Crystal record: CoPt4Ni3Si4 (Pm)

The starting structure is that of Ni2Si (Pnma), with 1/2 of the Ni replaced by Pt and 1/8 of the Ni replaced by Co in one ordered arrangement.

Structure relaxed by r2SCAN in the program VASP. Relaxed separately: PBEsol (VASP) and the machine-learned potential SevenNet-0.

Computing times, on virtual CPUs of a shared Intel Xeon server
Method | k-points | One run
r2SCAN (VASP) | 6×9×5 | 3.7 min on 16 CPUs
PBEsol (VASP) | 6×9×5 | 3 min on 4 CPUs
TASK (VASP) | 6×9×5 | 27 min on 6 CPUs
SevenNet-0 | n/a | under 1 s on 1 CPU
One run is the wall time to compute the 12-atom cell from scratch, at fixed geometry with those k-points, plus any analysis of its bands, orbitals and charges, which differs between methods.

The properties listed below are for a state with no moment on Co or Ni. The density of states is a broadened average over interpolated bands, and can be 20% or more from the value at the Fermi level itself.

The crystal is monoclinic (Pm). Its primitive cell in POSCAR format:
CoPt4Ni3Si4
1.0
0 5.8803 0.0016
3.6769 0 0
0 0.2442 -7.0242
Si Co Ni Pt
4 1 3 4
Direct
0.2526 0 0.6304
0.7769 0.5 0.348
0.7447 0 0.8904
0.2474 0.5 0.1315
0.9569 0 0.1632
0.3579 0 0.943
0.6349 0.5 0.0586
0.1508 0.5 0.4359
0.4629 0 0.3178
0.5159 0.5 0.6689
0.0378 0.5 0.8502
0.8611 0 0.5623

At 0 K, SevenNet-0 finds no imaginary vibration in a supercell of 24 atoms.

Method | Formation energy (eV/atom) | Volume per atom (Å³) | Bulk modulus (GPa) | Density of states within 0.4 eV of E_F (states/eV per atom)
r2SCAN | −0.561 | 12.66 | n/a | 0.29
PBEsol | −0.638 | 12.52 | n/a | 0.30
SevenNet-0 | −0.621 | 12.93 | 210 | n/a

It has no band gap in r2SCAN, and the states at the Fermi level are mainly Co d, Ni d and Pt d.